Relaxed structures: Ge2SbTe2Se

In Ge2SbTe2Se, every Ge atom was replaced by Si, Sn or Pb. Each began in the structure of Ge2SbTe2Se, and the atoms and the lattice relaxed within its symmetry.

Ge2SbTe2Se (Pm), relaxed in optB88-vdW (CP2K):
{"group": "Pm", "cell": {"a": 8.844, "b": 3.995, "c": 10.505, "beta": 91.98}, "sites": [["Ge", "1a", 0.6383, 0, 0.5468], ["Ge", "1a", 0.9988, 0, 0.8449], ["Ge", "1b", 0.3585, 0.5, 0.4577], ["Ge", "1b", 0.9702, 0.5, 0.1474], ["Sb", "1a", 0.7287, 0, 0.2822], ["Sb", "1b", 0.2723, 0.5, 0.7201], ["Se", "1a", 0.1774, 0, 0.4291], ["Se", "1b", 0.8297, 0.5, 0.9271], ["Te", "1a", 0.1727, 0, 0.0785], ["Te", "1a", 0.4833, 0, 0.8105], ["Te", "1b", 0.5207, 0.5, 0.187], ["Te", "1b", 0.8495, 0.5, 0.5685]]}

Si2SbTe2Se (Pm), relaxed in rVV10 (our DFT code):
{"group": "Pm", "cell": {"a": 8.391, "b": 3.876, "c": 10.49, "beta": 91.33}, "sites": [["Sb", "1a", 0.2475, 0, 0.2851], ["Sb", "1b", 0.7513, 0.5, 0.7146], ["Se", "1a", 0.8321, 0, 0.067], ["Se", "1b", 0.1929, 0.5, 0.5762], ["Si", "1a", 0.3714, 0, 0.5396], ["Si", "1a", 0.9643, 0, 0.8624], ["Si", "1b", 0.011, 0.5, 0.1476], ["Si", "1b", 0.6211, 0.5, 0.4557], ["Te", "1a", 0.5183, 0, 0.7936], ["Te", "1a", 0.8319, 0, 0.421], ["Te", "1b", 0.1765, 0.5, 0.9295], ["Te", "1b", 0.4818, 0.5, 0.2077]]}

Si2SbTe2Se (Pm), relaxed in optB88-vdW (CP2K):
{"group": "Pm", "cell": {"a": 8.481, "b": 3.877, "c": 10.521, "beta": 91.7}, "sites": [["Sb", "1a", 0.2489, 0, 0.2863], ["Sb", "1b", 0.7505, 0.5, 0.715], ["Se", "1a", 0.8338, 0, 0.0652], ["Se", "1b", 0.1985, 0.5, 0.5762], ["Si", "1a", 0.3751, 0, 0.5396], ["Si", "1a", 0.964, 0, 0.8623], ["Si", "1b", 0.0095, 0.5, 0.147], ["Si", "1b", 0.6191, 0.5, 0.4568], ["Te", "1a", 0.5189, 0, 0.792], ["Te", "1a", 0.8274, 0, 0.4201], ["Te", "1b", 0.1738, 0.5, 0.9304], ["Te", "1b", 0.4805, 0.5, 0.2092]]}

Sn2SbTe2Se (Pm), relaxed in rVV10 (our DFT code):
{"group": "Pm", "cell": {"a": 8.864, "b": 4.146, "c": 10.859, "beta": 93.54}, "sites": [["Sb", "1a", 0.7206, 0, 0.2725], ["Sb", "1b", 0.2804, 0.5, 0.7344], ["Se", "1a", 0.154, 0, 0.4253], ["Se", "1b", 0.8174, 0.5, 0.9288], ["Sn", "1a", 0.6413, 0, 0.5458], ["Sn", "1a", 0.9928, 0, 0.833], ["Sn", "1b", 0.3495, 0.5, 0.4596], ["Sn", "1b", 0.9805, 0.5, 0.1588], ["Te", "1a", 0.1898, 0, 0.0732], ["Te", "1a", 0.4921, 0, 0.8141], ["Te", "1b", 0.512, 0.5, 0.1871], ["Te", "1b", 0.8696, 0.5, 0.5673]]}

Sn2SbTe2Se (Pm), relaxed in optB88-vdW (CP2K):
{"group": "Pm", "cell": {"a": 9.072, "b": 4.157, "c": 10.951, "beta": 93.53}, "sites": [["Sb", "1a", 0.7168, 0, 0.2723], ["Sb", "1b", 0.2842, 0.5, 0.733], ["Se", "1a", 0.1578, 0, 0.4277], ["Se", "1b", 0.8202, 0.5, 0.9312], ["Sn", "1a", 0.6446, 0, 0.5437], ["Sn", "1a", 0.9896, 0, 0.8354], ["Sn", "1b", 0.3484, 0.5, 0.4604], ["Sn", "1b", 0.9826, 0.5, 0.1586], ["Te", "1a", 0.1852, 0, 0.0723], ["Te", "1a", 0.4905, 0, 0.8125], ["Te", "1b", 0.5133, 0.5, 0.1881], ["Te", "1b", 0.8669, 0.5, 0.565]]}

Pb2SbTe2Se (Pm), relaxed in rVV10 (our DFT code):
{"group": "Pm", "cell": {"a": 9.417, "b": 4.164, "c": 10.509, "beta": 98.49}, "sites": [["Pb", "1a", 0.0125, 0, 0.828], ["Pb", "1a", 0.5957, 0, 0.5574], ["Pb", "1b", 0.3098, 0.5, 0.3954], ["Pb", "1b", 0.9863, 0.5, 0.1683], ["Sb", "1a", 0.7375, 0, 0.2831], ["Sb", "1b", 0.2929, 0.5, 0.7133], ["Se", "1a", 0.1398, 0, 0.4933], ["Se", "1b", 0.8333, 0.5, 0.9135], ["Te", "1a", 0.211, 0, 0.1061], ["Te", "1a", 0.4886, 0, 0.8328], ["Te", "1b", 0.5613, 0.5, 0.1506], ["Te", "1b", 0.8314, 0.5, 0.5581]]}

Pb2SbTe2Se (Pm), relaxed in optB88-vdW (CP2K):
{"group": "Pm", "cell": {"a": 9.574, "b": 4.192, "c": 10.661, "beta": 97.99}, "sites": [["Pb", "1a", 0.0085, 0, 0.8318], ["Pb", "1a", 0.6057, 0, 0.5557], ["Pb", "1b", 0.3066, 0.5, 0.4094], ["Pb", "1b", 0.9896, 0.5, 0.164], ["Sb", "1a", 0.7326, 0, 0.2783], ["Sb", "1b", 0.2987, 0.5, 0.7169], ["Se", "1a", 0.1366, 0, 0.4907], ["Se", "1b", 0.835, 0.5, 0.9157], ["Te", "1a", 0.2047, 0, 0.1007], ["Te", "1a", 0.4913, 0, 0.8283], ["Te", "1b", 0.5587, 0.5, 0.1524], ["Te", "1b", 0.832, 0.5, 0.556]]}

Si2SbTe2Se (Pm), held on the lattice of Ge2SbTe2Se, relaxed in r2SCAN+rVV10 (our DFT code):
{"group": "Pm", "cell": {"a": 8.502, "b": 3.89, "c": 10.411, "beta": 90.11}, "sites": [["Sb", "1a", 0.2529, 0, 0.2861], ["Sb", "1b", 0.7438, 0.5, 0.7154], ["Se", "1a", 0.8428, 0, 0.0725], ["Se", "1b", 0.2064, 0.5, 0.5768], ["Si", "1a", 0.3767, 0, 0.5366], ["Si", "1a", 0.9596, 0, 0.8634], ["Si", "1b", 0.0156, 0.5, 0.1467], ["Si", "1b", 0.6191, 0.5, 0.4596], ["Te", "1a", 0.5177, 0, 0.7881], ["Te", "1a", 0.8209, 0, 0.4184], ["Te", "1b", 0.1651, 0.5, 0.9228], ["Te", "1b", 0.4793, 0.5, 0.2136]]}

Si2SbTe2Se (Pm), held on the lattice of Ge2SbTe2Se, relaxed in rVV10 (our DFT code):
{"group": "Pm", "cell": {"a": 8.719, "b": 3.989, "c": 10.408, "beta": 92.08}, "sites": [["Sb", "1a", 0.7321, 0, 0.2835], ["Sb", "1b", 0.2663, 0.5, 0.7152], ["Se", "1a", 0.1978, 0, 0.4278], ["Se", "1b", 0.8417, 0.5, 0.9236], ["Si", "1a", 0.0085, 0, 0.8513], ["Si", "1a", 0.6289, 0, 0.5389], ["Si", "1b", 0.3688, 0.5, 0.463], ["Si", "1b", 0.963, 0.5, 0.1412], ["Te", "1a", 0.163, 0, 0.0837], ["Te", "1a", 0.4869, 0, 0.7975], ["Te", "1b", 0.5123, 0.5, 0.1987], ["Te", "1b", 0.8306, 0.5, 0.5755]]}

Si2SbTe2Se (Pm), held on the lattice of Ge2SbTe2Se, relaxed in optB88-vdW (CP2K):
{"group": "Pm", "cell": {"a": 8.848, "b": 3.996, "c": 10.498, "beta": 92.0}, "sites": [["Sb", "1a", 0.7324, 0, 0.2856], ["Sb", "1b", 0.2675, 0.5, 0.7103], ["Se", "1a", 0.2064, 0, 0.4251], ["Se", "1b", 0.8415, 0.5, 0.9282], ["Si", "1a", 0.0033, 0, 0.853], ["Si", "1a", 0.6252, 0, 0.5378], ["Si", "1b", 0.3749, 0.5, 0.4624], ["Si", "1b", 0.9652, 0.5, 0.1417], ["Te", "1a", 0.1608, 0, 0.0814], ["Te", "1a", 0.484, 0, 0.7936], ["Te", "1b", 0.5152, 0.5, 0.2024], ["Te", "1b", 0.8235, 0.5, 0.5786]]}
